Crystal record: PtAg2NiSi4 (Pm)

PtAg2NiSi4 was modelled from PtPd2NiSi4 (Pm; itself made from NiSi by substitution) by replacing Pd by Ag.

Method
Structure relaxed by PBE in the program VASP. Relaxed separately: the machine-learned potential MACE-MPA-0.

Computing times, on virtual CPUs of a shared server
Method | k-points | One run
PBE (VASP) | 7×11×7 | 2.3 min on 2 CPUs
MACE-MPA-0 | n/a | under 1 s on 1 CPU
One run is the wall time to compute the 8-atom cell from scratch, at fixed geometry with those k-points, plus any analysis of its bands, orbitals and charges, which differs between methods.

The density of states is a broadened average over interpolated bands, and can be 20% or more from the value at the Fermi level itself. The properties listed below are for a state with no moment on Ni.

Structure
data_PtAg2NiSi4
_symmetry_space_group_name_H-M 'Pm'
_symmetry_Int_Tables_number 6
_cell_length_a 5.352
_cell_length_b 3.755
_cell_length_c 6.684
_cell_angle_alpha 90
_cell_angle_beta 90.8
_cell_angle_gamma 90
loop_
_atom_site_label
_atom_site_fract_x
_atom_site_fract_y
_atom_site_fract_z
Si1 0.8474 0.5 0.4106
Si2 0.1713 0 0.5733
Si3 0.1683 0.5 0.1115
Si4 0.8096 0 0.9473
Ni1 0.0009 0 0.26
Ag1 0.4995 0 0.2523
Ag2 0.5011 0.5 0.6727
Pt1 0.0019 0.5 0.7723

Stability
At 0 K, MACE-MPA-0 finds no imaginary vibration in a supercell of 64 atoms.

Properties
Formation energy (eV/atom): PBE gives −0.129, MACE-MPA-0 gives −0.141
Volume per atom (Å³): PBE gives 16.79, MACE-MPA-0 gives 17.13
Bulk modulus (GPa): MACE-MPA-0 gives 76
Density of states at E_F (states/eV per atom): PBE gives 0.31

It has no band gap in PBE.